Zr2AuSe4 (Fd-3m)

Zr2AuSe4 was derived from Zr2CuSe4 (Fd-3m; itself made from Zr2CuS4 by substitution) by replacing Cu by Au.

VASP relaxed the cell in PBEsol, with PBE PAW potentials (Se, Zr_sv, Au), a 500 eV cutoff, Gaussian smearing of 0.1 eV. A copy was also relaxed with the machine-learned potential MACE-MPA-0.

Computing times, on virtual CPUs of a shared server
Method | k-points | One run
PBEsol (VASP) | 5×5×5 | 2.7 min on 2 CPUs
MACE-MPA-0 | n/a | under 1 s on 1 CPU
One run is the wall time to compute the 14-atom cell from scratch, at fixed geometry with those k-points, plus any analysis of its bands, orbitals and charges, which differs between methods.

The density of states is a broadened average over interpolated bands, and can be 20% or more from the value at the Fermi level itself. The orbitals' densities at the program's own Fermi level add up to more than the PBEsol density of states. Two such values in three are over 10% too low, and some by half.

Property | PBEsol | MACE-MPA-0
Formation energy (eV/atom) | −1.012 | −1.044
Volume per atom (Å³) | 24.12 | 25.45
Bulk modulus (GPa) | n/a | 72
Density of states within 0.4 eV of E_F (states/eV per atom) | 0.40 | n/a

It has no band gap in PBEsol, and the states at the Fermi level are mainly Zr d. The tight-binding model GFN1-xTB disagrees on the density of states within 0.4 eV of E_F, giving 0.88 states/eV per atom.

At 0 K, MACE-MPA-0 finds no imaginary vibration at the zone centre.

The crystal is cubic, Fd-3m (No. 227, origin choice 1), with a = 11.054 Å. Its sites are Au 8a (0, 0, 0); Se 32e (0.1186, 0.1186, 0.3814); Zr 16d (0.1250, 0.1250, 0.6250).